Relaxed structures: ScHfMo4

Hydrostatic pressure was applied to ScHfMo4. The atoms and the lattice relaxed at each pressure.

ScHfMo4 (F-43m), relaxed in LDA (GPAW):
{"group": "F-43m", "cell": {"a": 7.432}, "sites": [["Hf", "4c", 0.25, 0.25, 0.25], ["Mo", "16e", 0.1251, 0.1251, 0.6251], ["Sc", "4a", 0, 0, 0]]}

ScHfMo4 (F-43m), relaxed in TM (VASP):
{"group": "F-43m", "cell": {"a": 7.541}, "sites": [["Hf", "4c", 0.25, 0.25, 0.25], ["Mo", "16e", 0.1251, 0.1251, 0.6251], ["Sc", "4a", 0, 0, 0]]}

ScHfMo4 (F-43m), relaxed in HISS (our DFT code):
{"group": "F-43m", "cell": {"a": 7.525}, "sites": [["Hf", "4c", 0.25, 0.25, 0.25], ["Mo", "16e", 0.1253, 0.1253, 0.6253], ["Sc", "4a", 0, 0, 0]]}

ScHfMo4 (F-43m), relaxed in optB88-vdW (SIESTA):
{"group": "F-43m", "cell": {"a": 7.577}, "sites": [["Hf", "4c", 0.25, 0.25, 0.25], ["Mo", "16e", 0.1252, 0.1252, 0.6252], ["Sc", "4a", 0, 0, 0]]}

ScHfMo4 (F-43m), at 2.5 GPa, relaxed in r2SCAN (our DFT code):
{"group": "F-43m", "cell": {"a": 7.522}, "sites": [["Hf", "4c", 0.25, 0.25, 0.25], ["Mo", "16e", 0.1252, 0.1252, 0.6252], ["Sc", "4a", 0, 0, 0]]}

ScHfMo4 (F-43m), at 2.5 GPa, relaxed in PBEsol (our DFT code):
{"group": "F-43m", "cell": {"a": 7.465}, "sites": [["Hf", "4c", 0.25, 0.25, 0.25], ["Mo", "16e", 0.1251, 0.1251, 0.6251], ["Sc", "4a", 0, 0, 0]]}

ScHfMo4 (F-43m), at 2.5 GPa, relaxed in LDA (GPAW):
{"group": "F-43m", "cell": {"a": 7.402}, "sites": [["Hf", "4c", 0.25, 0.25, 0.25], ["Mo", "16e", 0.1251, 0.1251, 0.6251], ["Sc", "4a", 0, 0, 0]]}

ScHfMo4 (F-43m), at 2.5 GPa, relaxed in r2SCAN+SOC (our DFT code):
{"group": "F-43m", "cell": {"a": 7.521}, "sites": [["Hf", "4c", 0.25, 0.25, 0.25], ["Mo", "16e", 0.1252, 0.1252, 0.6252], ["Sc", "4a", 0, 0, 0]]}

ScHfMo4 (F-43m), at 2.5 GPa, relaxed in TM (VASP):
{"group": "F-43m", "cell": {"a": 7.508}, "sites": [["Hf", "4c", 0.25, 0.25, 0.25], ["Mo", "16e", 0.1251, 0.1251, 0.6251], ["Sc", "4a", 0, 0, 0]]}

ScHfMo4 (F-43m), at 2.5 GPa, relaxed in HISS (our DFT code):
{"group": "F-43m", "cell": {"a": 7.495}, "sites": [["Hf", "4c", 0.25, 0.25, 0.25], ["Mo", "16e", 0.1253, 0.1253, 0.6253], ["Sc", "4a", 0, 0, 0]]}

ScHfMo4 (F-43m), at 2.5 GPa, relaxed in HSE06 (our DFT code):
{"group": "F-43m", "cell": {"a": 7.502}, "sites": [["Hf", "4c", 0.25, 0.25, 0.25], ["Mo", "16e", 0.1252, 0.1252, 0.6252], ["Sc", "4a", 0, 0, 0]]}

ScHfMo4 (F-43m), at 2.5 GPa, relaxed in optB88-vdW (SIESTA):
{"group": "F-43m", "cell": {"a": 7.544}, "sites": [["Hf", "4c", 0.25, 0.25, 0.25], ["Mo", "16e", 0.1251, 0.1251, 0.6251], ["Sc", "4a", 0, 0, 0]]}

ScHfMo4 (F-43m), at 5 GPa, relaxed in r2SCAN (our DFT code):
{"group": "F-43m", "cell": {"a": 7.491}, "sites": [["Hf", "4c", 0.25, 0.25, 0.25], ["Mo", "16e", 0.1252, 0.1252, 0.6252], ["Sc", "4a", 0, 0, 0]]}

ScHfMo4 (F-43m), at 5 GPa, relaxed in PBEsol (our DFT code):
{"group": "F-43m", "cell": {"a": 7.435}, "sites": [["Hf", "4c", 0.25, 0.25, 0.25], ["Mo", "16e", 0.1251, 0.1251, 0.6251], ["Sc", "4a", 0, 0, 0]]}

ScHfMo4 (F-43m), at 5 GPa, relaxed in LDA (GPAW):
{"group": "F-43m", "cell": {"a": 7.373}, "sites": [["Hf", "4c", 0.25, 0.25, 0.25], ["Mo", "16e", 0.1251, 0.1251, 0.6251], ["Sc", "4a", 0, 0, 0]]}

ScHfMo4 (F-43m), at 5 GPa, relaxed in r2SCAN+SOC (our DFT code):
{"group": "F-43m", "cell": {"a": 7.49}, "sites": [["Hf", "4c", 0.25, 0.25, 0.25], ["Mo", "16e", 0.1252, 0.1252, 0.6252], ["Sc", "4a", 0, 0, 0]]}

ScHfMo4 (F-43m), at 5 GPa, relaxed in TM (VASP):
{"group": "F-43m", "cell": {"a": 7.478}, "sites": [["Hf", "4c", 0.25, 0.25, 0.25], ["Mo", "16e", 0.1251, 0.1251, 0.6251], ["Sc", "4a", 0, 0, 0]]}

ScHfMo4 (F-43m), at 5 GPa, relaxed in HISS (our DFT code):
{"group": "F-43m", "cell": {"a": 7.466}, "sites": [["Hf", "4c", 0.25, 0.25, 0.25], ["Mo", "16e", 0.1253, 0.1253, 0.6253], ["Sc", "4a", 0, 0, 0]]}

ScHfMo4 (F-43m), at 5 GPa, relaxed in HSE06 (our DFT code):
{"group": "F-43m", "cell": {"a": 7.472}, "sites": [["Hf", "4c", 0.25, 0.25, 0.25], ["Mo", "16e", 0.1252, 0.1252, 0.6252], ["Sc", "4a", 0, 0, 0]]}

ScHfMo4 (F-43m), at 5 GPa, relaxed in optB88-vdW (SIESTA):
{"group": "F-43m", "cell": {"a": 7.512}, "sites": [["Hf", "4c", 0.25, 0.25, 0.25], ["Mo", "16e", 0.1251, 0.1251, 0.6251], ["Sc", "4a", 0, 0, 0]]}

ScHfMo4 (F-43m), at 10 GPa, relaxed in r2SCAN (our DFT code):
{"group": "F-43m", "cell": {"a": 7.433}, "sites": [["Hf", "4c", 0.25, 0.25, 0.25], ["Mo", "16e", 0.1252, 0.1252, 0.6252], ["Sc", "4a", 0, 0, 0]]}

ScHfMo4 (F-43m), at 10 GPa, relaxed in PBEsol (our DFT code):
{"group": "F-43m", "cell": {"a": 7.379}, "sites": [["Hf", "4c", 0.25, 0.25, 0.25], ["Mo", "16e", 0.1251, 0.1251, 0.6251], ["Sc", "4a", 0, 0, 0]]}

ScHfMo4 (F-43m), at 10 GPa, relaxed in LDA (GPAW):
{"group": "F-43m", "cell": {"a": 7.32}, "sites": [["Hf", "4c", 0.25, 0.25, 0.25], ["Mo", "16e", 0.1251, 0.1251, 0.6251], ["Sc", "4a", 0, 0, 0]]}

ScHfMo4 (F-43m), at 10 GPa, relaxed in r2SCAN+SOC (our DFT code):
{"group": "F-43m", "cell": {"a": 7.432}, "sites": [["Hf", "4c", 0.25, 0.25, 0.25], ["Mo", "16e", 0.1252, 0.1252, 0.6252], ["Sc", "4a", 0, 0, 0]]}

ScHfMo4 (F-43m), at 10 GPa, relaxed in TM (VASP):
{"group": "F-43m", "cell": {"a": 7.42}, "sites": [["Hf", "4c", 0.25, 0.25, 0.25], ["Mo", "16e", 0.1251, 0.1251, 0.6251], ["Sc", "4a", 0, 0, 0]]}

ScHfMo4 (F-43m), at 10 GPa, relaxed in HISS (our DFT code):
{"group": "F-43m", "cell": {"a": 7.412}, "sites": [["Hf", "4c", 0.25, 0.25, 0.25], ["Mo", "16e", 0.1252, 0.1252, 0.6252], ["Sc", "4a", 0, 0, 0]]}

ScHfMo4 (F-43m), at 10 GPa, relaxed in HSE06 (our DFT code):
{"group": "F-43m", "cell": {"a": 7.416}, "sites": [["Hf", "4c", 0.25, 0.25, 0.25], ["Mo", "16e", 0.1252, 0.1252, 0.6252], ["Sc", "4a", 0, 0, 0]]}

ScHfMo4 (F-43m), at 10 GPa, relaxed in optB88-vdW (SIESTA):
{"group": "F-43m", "cell": {"a": 7.453}, "sites": [["Hf", "4c", 0.25, 0.25, 0.25], ["Mo", "16e", 0.1252, 0.1252, 0.6252], ["Sc", "4a", 0, 0, 0]]}
